Computed properties of ScZrGe2As2 (P4mm)

This crystal was derived from HfZrGe2As2 (P4mm) by replacing Hf by Sc.

How was it computed?
PBEsol: plane-wave DFT (our DFT code), gave the structure
HSE06: hybrid DFT (our DFT code), relaxed for itself
MACE-MPA-0: machine-learned potential, relaxed for itself

Computing times, on virtual CPUs of a shared AMD EPYC server
Method | k-points | One run
PBEsol (our DFT code) | 10×10×4 | 40 s on 1 CPU
r2SCAN (our DFT code) | 10×10×4 | 33 s on 1 CPU
OFR2 (VASP) | 10×10×4 | not given
HSE06 (our DFT code) | 8×8×3 | 78 s on 2 CPUs
MACE-MPA-0 | n/a | under 1 s on 1 CPU
One run is the wall time to compute the 6-atom cell from scratch, at fixed geometry with those k-points, plus any analysis of its bands, orbitals and charges, which differs between methods.

PBEsol: This metal's shear constants change too much with the k-mesh or smearing to give. HSE06 tends to make a metal's bands too wide and its moments too large, so a GGA is often nearer to measurement. The density of states is a broadened average over interpolated bands, and can be 20% or more from the value at the Fermi level itself.

Where are the atoms?
data_ScZrGe2As2
_symmetry_space_group_name_H-M 'P4mm'
_symmetry_Int_Tables_number 99
_cell_length_a 3.694
_cell_length_b 3.694
_cell_length_c 8.146
_cell_angle_alpha 90
_cell_angle_beta 90
_cell_angle_gamma 90
loop_
_atom_site_label
_atom_site_fract_x
_atom_site_fract_y
_atom_site_fract_z
Ge1 0 0.5 0.7295
As1 0 0 0.3591
As2 0.5 0.5 0.1009
Zr1 0.5 0.5 0.4539
Sc1 0 0 0.0088

What does the calculation predict?
Formation energy (eV/atom): PBEsol gives −0.735, HSE06 gives −0.733, MACE-MPA-0 gives −0.722
Volume per atom (Å³): PBEsol gives 18.52, HSE06 gives 18.94, MACE-MPA-0 gives 18.89
Bulk modulus (GPa): PBEsol gives 100, HSE06 gives 92, MACE-MPA-0 gives 82
Density of states at E_F (states/eV per atom): PBEsol gives 0.50, HSE06 gives 0.35
Highest phonon at Γ (cm⁻¹): PBEsol gives 254, HSE06 gives 244, MACE-MPA-0 gives 229

It has no band gap in PBEsol. It has none in HSE06 either.

What is known of its stability?
At 0 K, PBEsol finds no imaginary vibration at the zone centre.